Cubic BaCaZnMg from first principles

This crystal was modelled from BaCaZnIn (F-43m) by replacing In by Mg.

Method
We optimised the atoms and lattice with plane-wave r2SCAN in our DFT code, keeping the symmetry. For comparison we relaxed it with PBEsol (our DFT code).

Computing times, on virtual CPUs of a shared AMD EPYC server
Method | k-points | One run
r2SCAN (our DFT code) | 9×9×9 | 34 s on 1 CPU
PBEsol (our DFT code) | 9×9×9 | 17 s on 1 CPU
SCAN+rVV10 (VASP) | 9×9×9 | not given
r2SCAN+rVV10 (VASP) | 9×9×9 | not given
HSE06 (VASP) | 8×8×8 | not given
One run is the wall time to compute the 4-atom cell from scratch, at fixed geometry with those k-points, plus any analysis of its bands, orbitals and charges, which differs between methods. HSE06 (VASP) takes its exact exchange from every second k-point along each axis.

The plasma energy is the unscreened one, from the bands' slopes on the Fermi surface, which was sampled on a fine grid of its own, and not on the k-mesh. It is not the plasmon's energy, which is shifted by transitions between bands. Among metals that have been measured, Drude fits to optical data mostly come within 10% of such values for simple and noble metals. They are up to about 40% lower for transition metals and their compounds, and lower still for strongly correlated ones. The resistivity is only the part that phonons cause in a perfect, ordered crystal, by the Boltzmann equation with harmonic phonons and no thermal expansion. In tests, half of 74 compounds measured 1.1 to 2 times r2SCAN's value, or 1.2 to 2.1 times PBEsol's, in part from their defects. A quarter measured more, carbides often several times as much, and a few about a third less than was computed.

Structure
The crystal is cubic (F-43m). Its primitive cell in POSCAR format:
BaCaZnMg
1.0
0 4.0296 4.0296
4.0296 0 4.0296
4.0296 4.0296 0
Ca Zn Mg Ba
1 1 1 1
Direct
0.5 0.5 0.5
0.75 0.75 0.75
0.25 0.25 0.25
0 0 0

Stability
At 0 K, r2SCAN finds no imaginary vibration in a supercell of 32 atoms.

Properties
Formation energy (eV/atom): r2SCAN gives −0.059, PBEsol gives −0.071
Volume per atom (Å³): r2SCAN gives 32.72, PBEsol gives 30.96
Resistivity from phonons at 300 K (mean over directions), in μΩ cm: r2SCAN gives 74.4, PBEsol gives 60.9
Drude plasma energy (mean over directions), in eV: r2SCAN gives 3.29, PBEsol gives 3.11

It has no band gap in r2SCAN. It has none in HSE06 either.